Relaxed structures: Ni3In

In Ni3In, one In atom in 6 was replaced by Cr, Ru or Pd. All runs used one cell of 24 atoms, in which the atoms and the lattice relaxed.

Cr substituting for In in Ni3In (P63/mmc), 1 in 6, spin-polarized, relaxed in r2SCAN:
{"group": "R32", "cell": {"a": 9.07, "c": 12.546}, "sites": [["Cr", "3b", 0, 0, 0.5], ["In", "6c", 0, 0, 0.1641], ["In", "9d", 0, 0.3323, 0], ["Ni", "9d", 0, 0.8176, 0], ["Ni", "9e", 0, 0.5134, 0.5], ["Ni", "18f", 0.0022, 0.8308, 0.3357], ["Ni", "18f", 0.0084, 0.5127, 0.1666]]}

Cr substituting for In in Ni3In (P63/mmc), 1 in 6, spin-polarized, relaxed in PBEsol:
{"group": "R32", "cell": {"a": 8.991, "c": 12.488}, "sites": [["Cr", "3b", 0, 0, 0.5], ["In", "6c", 0, 0, 0.1642], ["In", "9d", 0, 0.331, 0], ["Ni", "9d", 0, 0.817, 0], ["Ni", "9e", 0, 0.5144, 0.5], ["Ni", "18f", 0.0029, 0.8349, 0.3383], ["Ni", "18f", 0.0124, 0.5129, 0.1663]]}

Ru substituting for In in Ni3In (P63/mmc), 1 in 6, spin-polarized, relaxed in r2SCAN:
{"group": "R32", "cell": {"a": 9.076, "c": 12.566}, "sites": [["In", "6c", 0, 0, 0.1629], ["In", "9d", 0, 0.3312, 0], ["Ni", "9d", 0, 0.8156, 0], ["Ni", "9e", 0, 0.5129, 0.5], ["Ni", "18f", 0.0028, 0.8324, 0.336], ["Ni", "18f", 0.0083, 0.5132, 0.1664], ["Ru", "3b", 0, 0, 0.5]]}

Ru substituting for In in Ni3In (P63/mmc), 1 in 6, spin-polarized, relaxed in PBEsol:
{"group": "R32", "cell": {"a": 9.006, "c": 12.535}, "sites": [["In", "6c", 0, 0, 0.3372], ["In", "9e", 0, 0.331, 0.5], ["Ni", "9d", 0, 0.5136, 0], ["Ni", "9e", 0, 0.8159, 0.5], ["Ni", "18f", 0.003, 0.8342, 0.8363], ["Ni", "18f", 0.0106, 0.513, 0.6662], ["Ru", "3a", 0, 0, 0]]}

Ru substituting for In in Ni3In (P63/mmc), 1 in 6, spin-polarized, relaxed in HSE06 (doubtful):
{"group": "R32", "cell": {"a": 9.294, "c": 12.9}, "sites": [["In", "6c", 0, 0, 0.3408], ["In", "9e", 0, 0.3362, 0.5], ["Ni", "9d", 0, 0.498, 0], ["Ni", "9e", 0, 0.8083, 0.5], ["Ni", "18f", 0.0007, 0.8372, 0.1647], ["Ni", "18f", 0.0038, 0.5169, 0.6664], ["Ru", "3a", 0, 0, 0]]}

Pd substituting for In in Ni3In (P63/mmc), 1 in 6, spin-polarized, relaxed in r2SCAN:
{"group": "R32", "cell": {"a": 9.105, "c": 12.552}, "sites": [["In", "6c", 0, 0, 0.3385], ["In", "9e", 0, 0.332, 0.5], ["Ni", "9d", 0, 0.5118, 0], ["Ni", "9e", 0, 0.8142, 0.5], ["Ni", "18f", 0.0022, 0.8313, 0.8331], ["Ni", "18f", 0.0064, 0.5139, 0.6662], ["Pd", "3a", 0, 0, 0]]}

Pd substituting for In in Ni3In (P63/mmc), 1 in 6, spin-polarized, relaxed in PBEsol:
{"group": "R32", "cell": {"a": 9.047, "c": 12.522}, "sites": [["In", "6c", 0, 0, 0.338], ["In", "9e", 0, 0.332, 0.5], ["Ni", "9d", 0, 0.5117, 0], ["Ni", "9e", 0, 0.8155, 0.5], ["Ni", "18f", 0.0022, 0.8319, 0.8337], ["Ni", "18f", 0.0064, 0.5126, 0.6662], ["Pd", "3a", 0, 0, 0]]}

Pd substituting for In in Ni3In (P63/mmc), 1 in 6, spin-polarized, relaxed in HSE06 (doubtful):
{"group": "R32", "cell": {"a": 9.347, "c": 13.0}, "sites": [["In", "6c", 0, 0, 0.3383], ["In", "9e", 0, 0.3319, 0.5], ["Ni", "9d", 0, 0.5195, 0], ["Ni", "9e", 0, 0.8234, 0.5], ["Ni", "18f", 0.0019, 0.8286, 0.8326], ["Ni", "18f", 0.0048, 0.508, 0.6662], ["Pd", "3a", 0, 0, 0]]}
